Relaxed structures: KNaMg2Bi2

In KNaMg2Bi2, every Mg atom was replaced by Zn, Cd or Sn. Each began in the structure of KNaMg2Bi2, and the atoms and the lattice relaxed within its symmetry.

KNaMg2Bi2 (P4mm), relaxed in AM05 (VASP):
{"group": "P4mm", "cell": {"a": 4.792, "c": 8.277}, "sites": [["Bi", "1a", 0, 0, 0.4229], ["Bi", "1b", 0.5, 0.5, 0.8568], ["K", "1a", 0, 0, 0.9976], ["Mg", "2c", 0, 0.5, 0.6419], ["Na", "1b", 0.5, 0.5, 0.3143]]}

KNaMg2Bi2 (P4mm), relaxed in r2SCAN+SOC (our DFT code):
{"group": "P4mm", "cell": {"a": 4.806, "c": 8.197}, "sites": [["Bi", "1a", 0, 0, 0.4271], ["Bi", "1b", 0.5, 0.5, 0.8576], ["K", "1a", 0, 0, 0.0011], ["Mg", "2c", 0, 0.5, 0.6431], ["Na", "1b", 0.5, 0.5, 0.3034]]}

KNaMg2Bi2 (P4mm), relaxed in HSE06 (our DFT code):
{"group": "P4mm", "cell": {"a": 4.802, "c": 8.236}, "sites": [["Bi", "1a", 0, 0, 0.4264], ["Bi", "1b", 0.5, 0.5, 0.8556], ["K", "1a", 0, 0, 0.0006], ["Mg", "2c", 0, 0.5, 0.6427], ["Na", "1b", 0.5, 0.5, 0.3074]]}

KNaMg2Bi2 (P4mm), relaxed in B3LYP (our DFT code):
{"group": "P4mm", "cell": {"a": 4.855, "c": 8.3}, "sites": [["Bi", "1a", 0, 0, 0.4295], ["Bi", "1b", 0.5, 0.5, 0.8541], ["K", "1a", 0, 0, 0.0033], ["Mg", "2c", 0, 0.5, 0.6431], ["Na", "1b", 0.5, 0.5, 0.3022]]}

KNaMg2Bi2 (P4mm), relaxed in vdW-DF2 (SIESTA):
{"group": "P4mm", "cell": {"a": 4.923, "c": 8.375}, "sites": [["Bi", "1a", 0, 0, 0.4259], ["Bi", "1b", 0.5, 0.5, 0.8643], ["K", "1a", 0, 0, 0.0037], ["Mg", "2c", 0, 0.5, 0.6449], ["Na", "1b", 0.5, 0.5, 0.2917]]}

KNaZn2Bi2 (P4mm), relaxed in PBEsol (our DFT code):
{"group": "P4mm", "cell": {"a": 4.595, "c": 8.008}, "sites": [["Bi", "1a", 0, 0, 0.4281], ["Bi", "1b", 0.5, 0.5, 0.8456], ["K", "1a", 0, 0, 0.9864], ["Na", "1b", 0.5, 0.5, 0.3355], ["Zn", "2c", 0, 0.5, 0.6399]]}

KNaZn2Bi2 (P4mm), relaxed in AM05 (VASP):
{"group": "P4mm", "cell": {"a": 4.607, "c": 8.189}, "sites": [["Bi", "1a", 0, 0, 0.4271], ["Bi", "1b", 0.5, 0.5, 0.8385], ["K", "1a", 0, 0, 0.9863], ["Na", "1b", 0.5, 0.5, 0.349], ["Zn", "2c", 0, 0.5, 0.6373]]}

KNaZn2Bi2 (P4mm), relaxed in r2SCAN+SOC (our DFT code):
{"group": "P4mm", "cell": {"a": 4.653, "c": 8.038}, "sites": [["Bi", "1a", 0, 0, 0.4282], ["Bi", "1b", 0.5, 0.5, 0.8441], ["K", "1a", 0, 0, 0.9851], ["Na", "1b", 0.5, 0.5, 0.3396], ["Zn", "2c", 0, 0.5, 0.6392]]}

KNaZn2Bi2 (P4mm), relaxed in HSE06 (our DFT code):
{"group": "P4mm", "cell": {"a": 4.613, "c": 8.324}, "sites": [["Bi", "1a", 0, 0, 0.4264], ["Bi", "1b", 0.5, 0.5, 0.8367], ["K", "1a", 0, 0, 0.9927], ["Na", "1b", 0.5, 0.5, 0.3457], ["Zn", "2c", 0, 0.5, 0.637]]}

KNaCd2Bi2 (P4mm), relaxed in PBEsol (our DFT code):
{"group": "P4mm", "cell": {"a": 4.763, "c": 8.182}, "sites": [["Bi", "1a", 0, 0, 0.4135], ["Bi", "1b", 0.5, 0.5, 0.8668], ["Cd", "2c", 0, 0.5, 0.642], ["K", "1a", 0, 0, 0.9867], ["Na", "1b", 0.5, 0.5, 0.3244]]}

KNaCd2Bi2 (P4mm), relaxed in AM05 (VASP):
{"group": "P4mm", "cell": {"a": 4.783, "c": 8.299}, "sites": [["Bi", "1a", 0, 0, 0.4131], ["Bi", "1b", 0.5, 0.5, 0.8622], ["Cd", "2c", 0, 0.5, 0.6404], ["K", "1a", 0, 0, 0.9858], ["Na", "1b", 0.5, 0.5, 0.3335]]}

KNaCd2Bi2 (P4mm), relaxed in r2SCAN+SOC (our DFT code):
{"group": "P4mm", "cell": {"a": 4.82, "c": 8.259}, "sites": [["Bi", "1a", 0, 0, 0.414], ["Bi", "1b", 0.5, 0.5, 0.8671], ["Cd", "2c", 0, 0.5, 0.642], ["K", "1a", 0, 0, 0.9873], ["Na", "1b", 0.5, 0.5, 0.3229]]}

KNaCd2Bi2 (P4mm), relaxed in HSE06 (our DFT code):
{"group": "P4mm", "cell": {"a": 4.808, "c": 8.37}, "sites": [["Bi", "1a", 0, 0, 0.4146], ["Bi", "1b", 0.5, 0.5, 0.8607], ["Cd", "2c", 0, 0.5, 0.6407], ["K", "1a", 0, 0, 0.9909], ["Na", "1b", 0.5, 0.5, 0.3277]]}

KNaCd2Bi2 (P4mm), relaxed in B3LYP (our DFT code):
{"group": "P4mm", "cell": {"a": 4.891, "c": 8.518}, "sites": [["Bi", "1a", 0, 0, 0.4125], ["Bi", "1b", 0.5, 0.5, 0.857], ["Cd", "2c", 0, 0.5, 0.6392], ["K", "1a", 0, 0, 0.9906], ["Na", "1b", 0.5, 0.5, 0.3369]]}

KNaSn2Bi2 (P4mm), unstable to distortion according to a learned potential, relaxed in PBEsol (our DFT code):
{"group": "P4mm", "cell": {"a": 5.432, "c": 7.392}, "sites": [["Bi", "1a", 0, 0, 0.4395], ["Bi", "1b", 0.5, 0.5, 0.854], ["K", "1a", 0, 0, 0.9705], ["Na", "1b", 0.5, 0.5, 0.3299], ["Sn", "2c", 0, 0.5, 0.6407]]}

KNaSn2Bi2 (P4mm), unstable to distortion according to a learned potential, relaxed in AM05 (VASP):
{"group": "P4mm", "cell": {"a": 5.452, "c": 7.469}, "sites": [["Bi", "1a", 0, 0, 0.4404], ["Bi", "1b", 0.5, 0.5, 0.8508], ["K", "1a", 0, 0, 0.9701], ["Na", "1b", 0.5, 0.5, 0.3338], ["Sn", "2c", 0, 0.5, 0.6401]]}

KNaSn2Bi2 (P4mm), unstable to distortion according to a learned potential, relaxed in r2SCAN+SOC (our DFT code):
{"group": "P4mm", "cell": {"a": 5.583, "c": 7.271}, "sites": [["Bi", "1a", 0, 0, 0.4427], ["Bi", "1b", 0.5, 0.5, 0.8499], ["K", "1a", 0, 0, 0.966], ["Na", "1b", 0.5, 0.5, 0.3385], ["Sn", "2c", 0, 0.5, 0.6391]]}

KNaSn2Bi2 (P4mm), unstable to distortion according to a learned potential, relaxed in HSE06 (our DFT code):
{"group": "P4mm", "cell": {"a": 5.513, "c": 7.422}, "sites": [["Bi", "1a", 0, 0, 0.4444], ["Bi", "1b", 0.5, 0.5, 0.847], ["K", "1a", 0, 0, 0.9725], ["Na", "1b", 0.5, 0.5, 0.3308], ["Sn", "2c", 0, 0.5, 0.6404]]}

KNaSn2Bi2 (P4mm), unstable to distortion according to a learned potential, relaxed in vdW-DF2 (SIESTA):
{"group": "P4mm", "cell": {"a": 5.747, "c": 7.595}, "sites": [["Bi", "1a", 0, 0, 0.4302], ["Bi", "1b", 0.5, 0.5, 0.8725], ["K", "1a", 0, 0, 0.9679], ["Na", "1b", 0.5, 0.5, 0.3203], ["Sn", "2c", 0, 0.5, 0.6423]]}

KNaCd2Bi2 (P4mm), held on the lattice of KNaMg2Bi2, relaxed in r2SCAN (our DFT code):
{"group": "P4mm", "cell": {"a": 4.811, "c": 8.175}, "sites": [["Bi", "1a", 0, 0, 0.414], ["Bi", "1b", 0.5, 0.5, 0.8686], ["Cd", "2c", 0, 0.5, 0.6427], ["K", "1a", 0, 0, 0.9875], ["Na", "1b", 0.5, 0.5, 0.3199]]}

KNaCd2Bi2 (P4mm), held on the lattice of KNaMg2Bi2, relaxed in PBEsol (our DFT code):
{"group": "P4mm", "cell": {"a": 4.78, "c": 8.14}, "sites": [["Bi", "1a", 0, 0, 0.4139], ["Bi", "1b", 0.5, 0.5, 0.8677], ["Cd", "2c", 0, 0.5, 0.6423], ["K", "1a", 0, 0, 0.9858], ["Na", "1b", 0.5, 0.5, 0.3234]]}

KNaCd2Bi2 (P4mm), held on the lattice of KNaMg2Bi2, relaxed in AM05 (VASP):
{"group": "P4mm", "cell": {"a": 4.798, "c": 8.253}, "sites": [["Bi", "1a", 0, 0, 0.4135], ["Bi", "1b", 0.5, 0.5, 0.8634], ["Cd", "2c", 0, 0.5, 0.6409], ["K", "1a", 0, 0, 0.985], ["Na", "1b", 0.5, 0.5, 0.3318]]}

KNaCd2Bi2 (P4mm), held on the lattice of KNaMg2Bi2, relaxed in r2SCAN+SOC (our DFT code):
{"group": "P4mm", "cell": {"a": 4.809, "c": 8.187}, "sites": [["Bi", "1a", 0, 0, 0.4133], ["Bi", "1b", 0.5, 0.5, 0.8699], ["Cd", "2c", 0, 0.5, 0.6426], ["K", "1a", 0, 0, 0.9871], ["Na", "1b", 0.5, 0.5, 0.32]]}

KNaCd2Bi2 (P4mm), held on the lattice of KNaMg2Bi2, relaxed in HSE06 (our DFT code):
{"group": "P4mm", "cell": {"a": 4.805, "c": 8.222}, "sites": [["Bi", "1a", 0, 0, 0.4143], ["Bi", "1b", 0.5, 0.5, 0.8663], ["Cd", "2c", 0, 0.5, 0.6422], ["K", "1a", 0, 0, 0.9901], ["Na", "1b", 0.5, 0.5, 0.3204]]}
